Relaxed structures: NiPd5Si3

A uniaxial stress strained NiPd5Si3 along [100]. Positive strain is tensile. Indices refer to the conventional cell of the ordered crystal (I-4m2). On the cubic axes of the simpler crystal in which Ni and Pd aren't told apart, [100] is of the type <110>. The atoms and the rest of the lattice relaxed, so that the only stress is the imposed one.

NiPd5Si3 (I-4m2), relaxed in HSE06:
{"group": "I-4m2", "cell": {"a": 4.003, "c": 16.533}, "sites": [["Ni", "2d", 0, 0.5, 0.75], ["Pd", "2c", 0, 0.5, 0.25], ["Pd", "4f", 0, 0.5, 0.0828], ["Pd", "4f", 0, 0.5, 0.5874], ["Si", "2a", 0, 0, 0], ["Si", "4e", 0, 0, 0.327]]}

NiPd5Si3 (I-4m2), relaxed in HSEsol:
{"group": "I-4m2", "cell": {"a": 3.969, "c": 16.407}, "sites": [["Ni", "2d", 0, 0.5, 0.75], ["Pd", "2c", 0, 0.5, 0.25], ["Pd", "4f", 0, 0.5, 0.0829], ["Pd", "4f", 0, 0.5, 0.5873], ["Si", "2a", 0, 0, 0], ["Si", "4e", 0, 0, 0.3269]]}

NiPd5Si3 (I-4m2), -0.5% uniaxial strain along [100], relaxed in r2SCAN:
{"group": "Imm2", "cell": {"a": 3.991, "b": 4.018, "c": 16.594}, "sites": [["Ni", "2a", 0, 0, 0.2501], ["Pd", "2a", 0, 0, 0.0871], ["Pd", "2a", 0, 0, 0.4127], ["Pd", "2a", 0, 0, 0.583], ["Pd", "2a", 0, 0, 0.7498], ["Pd", "2a", 0, 0, 0.9171], ["Si", "2b", 0, 0.5, 0.3276], ["Si", "2b", 0, 0.5, 0.6726], ["Si", "2b", 0, 0.5, 0.9999]]}

NiPd5Si3 (I-4m2), -0.5% uniaxial strain along [100], relaxed in PBEsol:
{"group": "Imm2", "cell": {"a": 3.972, "b": 3.998, "c": 16.52}, "sites": [["Ni", "2a", 0, 0, 0.2501], ["Pd", "2a", 0, 0, 0.0869], ["Pd", "2a", 0, 0, 0.4129], ["Pd", "2a", 0, 0, 0.5832], ["Pd", "2a", 0, 0, 0.7498], ["Pd", "2a", 0, 0, 0.917], ["Si", "2b", 0, 0.5, 0.3278], ["Si", "2b", 0, 0.5, 0.6724], ["Si", "2b", 0, 0.5, 0.9999]]}

NiPd5Si3 (I-4m2), -0.5% uniaxial strain along [100], relaxed in r2SCAN+rVV10:
{"group": "Imm2", "cell": {"a": 3.979, "b": 4.005, "c": 16.544}, "sites": [["Ni", "2b", 0, 0.5, 0.2501], ["Pd", "2b", 0, 0.5, 0.0871], ["Pd", "2b", 0, 0.5, 0.4127], ["Pd", "2b", 0, 0.5, 0.583], ["Pd", "2b", 0, 0.5, 0.7498], ["Pd", "2b", 0, 0.5, 0.9171], ["Si", "2a", 0, 0, 0.3275], ["Si", "2a", 0, 0, 0.6727], ["Si", "2a", 0, 0, 0.9999]]}

NiPd5Si3 (I-4m2), -0.5% uniaxial strain along [100], relaxed in HSE06:
{"group": "Imm2", "cell": {"a": 3.983, "b": 4.013, "c": 16.547}, "sites": [["Ni", "2b", 0, 0.5, 0.2501], ["Pd", "2b", 0, 0.5, 0.0872], ["Pd", "2b", 0, 0.5, 0.4126], ["Pd", "2b", 0, 0.5, 0.5829], ["Pd", "2b", 0, 0.5, 0.7498], ["Pd", "2b", 0, 0.5, 0.9172], ["Si", "2a", 0, 0, 0.3271], ["Si", "2a", 0, 0, 0.6731], ["Si", "2a", 0, 0, 0.9999]]}

NiPd5Si3 (I-4m2), -0.5% uniaxial strain along [100], relaxed in HSEsol:
{"group": "Imm2", "cell": {"a": 3.949, "b": 3.979, "c": 16.422}, "sites": [["Ni", "2b", 0, 0.5, 0.2501], ["Pd", "2b", 0, 0.5, 0.0872], ["Pd", "2b", 0, 0.5, 0.4126], ["Pd", "2b", 0, 0.5, 0.583], ["Pd", "2b", 0, 0.5, 0.7498], ["Pd", "2b", 0, 0.5, 0.9171], ["Si", "2a", 0, 0, 0.3271], ["Si", "2a", 0, 0, 0.6732], ["Si", "2a", 0, 0, 0.9999]]}

NiPd5Si3 (I-4m2), -1% uniaxial strain along [100], relaxed in r2SCAN:
{"group": "Imm2", "cell": {"a": 3.971, "b": 4.022, "c": 16.64}, "sites": [["Ni", "2a", 0, 0, 0.2502], ["Pd", "2a", 0, 0, 0.087], ["Pd", "2a", 0, 0, 0.4126], ["Pd", "2a", 0, 0, 0.5831], ["Pd", "2a", 0, 0, 0.7497], ["Pd", "2a", 0, 0, 0.9172], ["Si", "2b", 0, 0.5, 0.3276], ["Si", "2b", 0, 0.5, 0.6727], ["Si", "2b", 0, 0.5, 0.9999]]}

NiPd5Si3 (I-4m2), -1% uniaxial strain along [100], relaxed in PBEsol:
{"group": "Imm2", "cell": {"a": 3.952, "b": 4.002, "c": 16.563}, "sites": [["Ni", "2b", 0, 0.5, 0.2502], ["Pd", "2b", 0, 0.5, 0.0867], ["Pd", "2b", 0, 0.5, 0.4128], ["Pd", "2b", 0, 0.5, 0.5833], ["Pd", "2b", 0, 0.5, 0.7497], ["Pd", "2b", 0, 0.5, 0.917], ["Si", "2a", 0, 0, 0.3278], ["Si", "2a", 0, 0, 0.6725], ["Si", "2a", 0, 0, 0.9999]]}

NiPd5Si3 (I-4m2), -1% uniaxial strain along [100], relaxed in r2SCAN+rVV10:
{"group": "Imm2", "cell": {"a": 3.959, "b": 4.008, "c": 16.597}, "sites": [["Ni", "2b", 0, 0.5, 0.2502], ["Pd", "2b", 0, 0.5, 0.0869], ["Pd", "2b", 0, 0.5, 0.4126], ["Pd", "2b", 0, 0.5, 0.5831], ["Pd", "2b", 0, 0.5, 0.7497], ["Pd", "2b", 0, 0.5, 0.9172], ["Si", "2a", 0, 0, 0.3276], ["Si", "2a", 0, 0, 0.6727], ["Si", "2a", 0, 0, 0.9999]]}

NiPd5Si3 (I-4m2), -1% uniaxial strain along [100], relaxed in HSE06:
{"group": "Imm2", "cell": {"a": 3.963, "b": 4.022, "c": 16.565}, "sites": [["Ni", "2a", 0, 0, 0.2502], ["Pd", "2a", 0, 0, 0.0871], ["Pd", "2a", 0, 0, 0.4125], ["Pd", "2a", 0, 0, 0.5829], ["Pd", "2a", 0, 0, 0.7496], ["Pd", "2a", 0, 0, 0.9173], ["Si", "2b", 0, 0.5, 0.3272], ["Si", "2b", 0, 0.5, 0.6732], ["Si", "2b", 0, 0.5, 0.9998]]}

NiPd5Si3 (I-4m2), -1% uniaxial strain along [100], relaxed in HSEsol:
{"group": "Imm2", "cell": {"a": 3.929, "b": 3.988, "c": 16.442}, "sites": [["Ni", "2b", 0, 0.5, 0.2503], ["Pd", "2b", 0, 0.5, 0.087], ["Pd", "2b", 0, 0.5, 0.4125], ["Pd", "2b", 0, 0.5, 0.5831], ["Pd", "2b", 0, 0.5, 0.7496], ["Pd", "2b", 0, 0.5, 0.9172], ["Si", "2a", 0, 0, 0.3272], ["Si", "2a", 0, 0, 0.6732], ["Si", "2a", 0, 0, 0.9998]]}

NiPd5Si3 (I-4m2), -1.5% uniaxial strain along [100], relaxed in r2SCAN:
{"group": "Imm2", "cell": {"a": 3.951, "b": 3.965, "c": 17.005}, "sites": [["Ni", "2b", 0, 0.5, 0.2501], ["Pd", "2b", 0, 0.5, 0.0867], ["Pd", "2b", 0, 0.5, 0.4132], ["Pd", "2b", 0, 0.5, 0.5833], ["Pd", "2b", 0, 0.5, 0.7499], ["Pd", "2b", 0, 0.5, 0.9168], ["Si", "2a", 0, 0, 0.3279], ["Si", "2a", 0, 0, 0.6722], ["Si", "2a", 0, 0, 0]]}

NiPd5Si3 (I-4m2), -1.5% uniaxial strain along [100], relaxed in PBEsol:
{"group": "Imm2", "cell": {"a": 3.932, "b": 3.943, "c": 16.941}, "sites": [["Ni", "2b", 0, 0.5, 0.2501], ["Pd", "2b", 0, 0.5, 0.0865], ["Pd", "2b", 0, 0.5, 0.4134], ["Pd", "2b", 0, 0.5, 0.5835], ["Pd", "2b", 0, 0.5, 0.7499], ["Pd", "2b", 0, 0.5, 0.9166], ["Si", "2a", 0, 0, 0.3282], ["Si", "2a", 0, 0, 0.6719], ["Si", "2a", 0, 0, 0]]}

NiPd5Si3 (I-4m2), -1.5% uniaxial strain along [100], relaxed in r2SCAN+rVV10:
{"group": "Imm2", "cell": {"a": 3.939, "b": 3.954, "c": 16.945}, "sites": [["Ni", "2b", 0, 0.5, 0.2501], ["Pd", "2b", 0, 0.5, 0.0867], ["Pd", "2b", 0, 0.5, 0.4132], ["Pd", "2b", 0, 0.5, 0.5833], ["Pd", "2b", 0, 0.5, 0.7499], ["Pd", "2b", 0, 0.5, 0.9168], ["Si", "2a", 0, 0, 0.3279], ["Si", "2a", 0, 0, 0.6722], ["Si", "2a", 0, 0, 0]]}

NiPd5Si3 (I-4m2), -1.5% uniaxial strain along [100], other dimensions held, relaxed in r2SCAN:
{"group": "Imm2", "cell": {"a": 3.951, "b": 4.011, "c": 16.568}, "sites": [["Ni", "2b", 0, 0.5, 0.2503], ["Pd", "2b", 0, 0.5, 0.0869], ["Pd", "2b", 0, 0.5, 0.4125], ["Pd", "2b", 0, 0.5, 0.5831], ["Pd", "2b", 0, 0.5, 0.7496], ["Pd", "2b", 0, 0.5, 0.9172], ["Si", "2a", 0, 0, 0.3277], ["Si", "2a", 0, 0, 0.6728], ["Si", "2a", 0, 0, 0.9999]]}

NiPd5Si3 (I-4m2), -1.5% uniaxial strain along [100], other dimensions held, relaxed in PBEsol:
{"group": "Imm2", "cell": {"a": 3.932, "b": 3.991, "c": 16.493}, "sites": [["Ni", "2a", 0, 0, 0.2503], ["Pd", "2a", 0, 0, 0.0867], ["Pd", "2a", 0, 0, 0.4127], ["Pd", "2a", 0, 0, 0.5834], ["Pd", "2a", 0, 0, 0.7496], ["Pd", "2a", 0, 0, 0.9171], ["Si", "2b", 0, 0.5, 0.3278], ["Si", "2b", 0, 0.5, 0.6726], ["Si", "2b", 0, 0.5, 0.9999]]}

NiPd5Si3 (I-4m2), -1.5% uniaxial strain along [100], other dimensions held, relaxed in r2SCAN+rVV10:
{"group": "Imm2", "cell": {"a": 3.939, "b": 3.999, "c": 16.516}, "sites": [["Ni", "2a", 0, 0, 0.2503], ["Pd", "2a", 0, 0, 0.0869], ["Pd", "2a", 0, 0, 0.4125], ["Pd", "2a", 0, 0, 0.5832], ["Pd", "2a", 0, 0, 0.7496], ["Pd", "2a", 0, 0, 0.9172], ["Si", "2b", 0, 0.5, 0.3276], ["Si", "2b", 0, 0.5, 0.6728], ["Si", "2b", 0, 0.5, 0.9999]]}

NiPd5Si3 (I-4m2), -1.5% uniaxial strain along [100], other dimensions held, relaxed in HSE06:
{"group": "Imm2", "cell": {"a": 3.943, "b": 4.003, "c": 16.531}, "sites": [["Ni", "2b", 0, 0.5, 0.2503], ["Pd", "2b", 0, 0.5, 0.0871], ["Pd", "2b", 0, 0.5, 0.4125], ["Pd", "2b", 0, 0.5, 0.583], ["Pd", "2b", 0, 0.5, 0.7496], ["Pd", "2b", 0, 0.5, 0.9173], ["Si", "2a", 0, 0, 0.3272], ["Si", "2a", 0, 0, 0.6732], ["Si", "2a", 0, 0, 0.9998]]}

NiPd5Si3 (I-4m2), -1.5% uniaxial strain along [100], other dimensions held, relaxed in HSEsol:
{"group": "Imm2", "cell": {"a": 3.91, "b": 3.969, "c": 16.408}, "sites": [["Ni", "2a", 0, 0, 0.2503], ["Pd", "2a", 0, 0, 0.087], ["Pd", "2a", 0, 0, 0.4126], ["Pd", "2a", 0, 0, 0.5831], ["Pd", "2a", 0, 0, 0.7496], ["Pd", "2a", 0, 0, 0.9172], ["Si", "2b", 0, 0.5, 0.3272], ["Si", "2b", 0, 0.5, 0.6733], ["Si", "2b", 0, 0.5, 0.9998]]}
